Magnetic moments of TbCr4In8 (Fmm2)

The starting structure is that of LuMn4Al8 (I4/mmm), with Lu replaced by Tb, Mn replaced by Cr, and Al replaced by In.

Method
VASP relaxed the atoms and the lattice in PBE, with PBE PAW potentials (Cr_pv, In_d, Tb_3), a 520 eV cutoff, Gaussian smearing of 0.1 eV and 5×5×2 k-points along the computed cell's own vectors. The spins are collinear and spin–orbit coupling is left out, so no moment has an orbital part. An atom's moment is the part within a sphere round it, so the atoms' moments needn't add up to the cell's. In a test, such moments on V to Ni lay typically 0.2 to 0.4 μB from measured ordered moments. In a test, a search of spin orders like the one below ended with antiparallel spins for three in four known antiferromagnets, and with parallel ones for seven in eight ferromagnets.

Computing times, on virtual CPUs of a shared Intel Xeon server
Method | k-points | Work | Runs | Total CPU time
PBE (VASP) | 5×5×2 | 1 cell of 26 atoms, relaxed | 11 | 17 h
A total includes any relaxation, mostly from another method's geometry, and further runs for band edges, spin states, other properties or references, whose cells and meshes can differ.

The 4f electrons of Tb are frozen in the core, as in Tb³⁺, so no computed moment includes theirs. By Hund's rules the free ion has 9 μB, from spin and orbit together, and a crystal's field can lower that. The PBE formation energy is against the pure elements, each relaxed by the same method, and has no fitted corrections. In a test on known compounds, such values lay typically 0.05 eV per atom from measured enthalpies, and over 0.18 in one case of ten.

Results
Net spin moment of the 26-atom cell, without the 4f electrons of Tb: PBE gives 0.00 μB
Formation energy: PBE gives 0.145 eV/atom
Volume: PBE gives 21.57 Å³ per atom

In PBE the state given has antiparallel spins that cancel, and no gap or one of under 0.1 eV. Its spins started with sizes of 3 μB on Cr. The cell was doubled to hold this order. The crystal was first relaxed from a start with parallel spins, and two other patterns of signs were then tried at that geometry. The lower lay 10 meV per atom of Cr below the first state, so it was relaxed in its turn and is the one given. The first had parallel spins, with a net moment of 26.97 μB for this cell. An order that wasn't tried may lie lower. The relaxation kept the symmetry of the atoms and their starting spins. Any distortions of under 0.02 Å were then averaged out. The crystal started in the space group I4/mmm and ended in Fmm2. That change may belong to this one state at 0 K, and need not be seen in a sample.

As the formation energy is positive, the crystal is unstable against its elements in this method.

Structure
The crystal is orthorhombic (Fmm2). Its 26-atom cell in extended XYZ format, in Å:
26
Lattice="0 0 -5.9506 4.8488 -4.8488 -2.9753 -9.7196 -9.7196 0" pbc="T T T"
Cr -7.32 -7.32 -1.478
Cr -7.32 -7.32 -4.472
Cr 2.412 -2.437 -4.463
Cr 2.412 -2.437 -1.488
Cr -2.46 -2.46 -4.454
Cr -2.46 -2.46 -1.497
Cr -2.448 -7.296 -1.488
Cr -2.448 -7.296 -4.463
In -4.881 -11.332 -2.975
In -4.881 -7.998 -2.975
In -3.149 -9.73 -5.951
In -6.484 -9.73 -5.951
In -4.873 -7.034 -5.951
In -4.882 -12.399 -5.951
In -7.551 -9.731 -2.975
In -2.186 -9.722 -2.975
In -0.022 -6.473 -5.951
In -0.021 -3.138 -5.951
In 1.711 -4.87 -2.975
In -1.624 -4.87 -2.975
In -0.013 -2.175 -2.975
In -0.022 -7.54 -2.975
In -2.691 -4.871 -5.951
In 2.674 -4.862 -5.951
Tb -9.671 -9.671 0
Tb -4.812 -4.812 -2.975

Spin moments in μB, without the 4f electrons of Tb, in the same order of atoms:
PBE: 3.23 3.23 3.24 3.24 −3.23 −3.23 −3.24 −3.24 −0.05 0.01 0.01 −0.05 0.00 −0.07 −0.07 0.00 0.05 −0.01 −0.01 0.05 0.00 0.07 0.07 0.00 −0.09 0.09